Relaxed structures: InTe

Films of InTe with (10-10) faces were cut to different thicknesses. Each has the bulk's composition, and bare surfaces. The in-plane lattice was held at the bulk's, and all atoms relaxed.

The (10-10) surface of InTe (P63/mmc), 3.7 Å film, relaxed in PBE (GPAW):
4
Lattice="4.3282 0 0 0 7.672 0 0 0 15.4989" pbc="T T F"
Te 0 1.918 6.957
In 2.164 0 7.749
In 2.164 3.836 7.749
Te 0 5.754 8.542

The (10-10) surface of InTe (P63/mmc), 7.5 Å film, relaxed in PBE (GPAW):
8
Lattice="4.3282 0 0 0 7.672 0 0 0 19.2472" pbc="T T F"
Te 0 1.918 6.645
In 2.164 0.221 7.973
In 2.164 3.615 7.973
Te 0 5.754 8.671
Te 2.164 1.918 10.576
In 0 4.057 11.274
In 0 7.452 11.274
Te 2.164 5.754 12.602

The (10-10) surface of InTe (P63/mmc), 11.2 Å film, relaxed in PBE (GPAW):
12
Lattice="4.3282 0 0 0 7.672 0 0 0 22.9956" pbc="T T F"
Te 0 1.918 6.571
In 2.164 0.175 7.876
In 2.164 3.661 7.876
Te 0 5.754 8.723
Te 2.164 1.918 10.363
In 0 0 11.498
In 0 3.836 11.498
Te 2.164 5.754 12.632
Te 0 1.918 14.273
In 2.164 4.011 15.12
In 2.164 7.497 15.12
Te 0 5.754 16.424

The (10-10) surface of InTe (P63/mmc), 15.0 Å film, relaxed in PBE (GPAW):
16
Lattice="4.3282 0 0 0 7.672 0 0 0 26.7439" pbc="T T F"
Te 0 1.918 6.555
In 2.164 0.183 7.868
In 2.164 3.653 7.868
Te 0 5.754 8.802
Te 2.164 1.918 10.373
In 0 3.889 11.469
In 0 7.619 11.469
Te 2.164 5.754 12.733
Te 0 1.918 14.011
In 2.164 0.053 15.275
In 2.164 3.783 15.275
Te 0 5.754 16.371
Te 2.164 1.918 17.942
In 0 4.019 18.876
In 0 7.489 18.876
Te 2.164 5.754 20.189
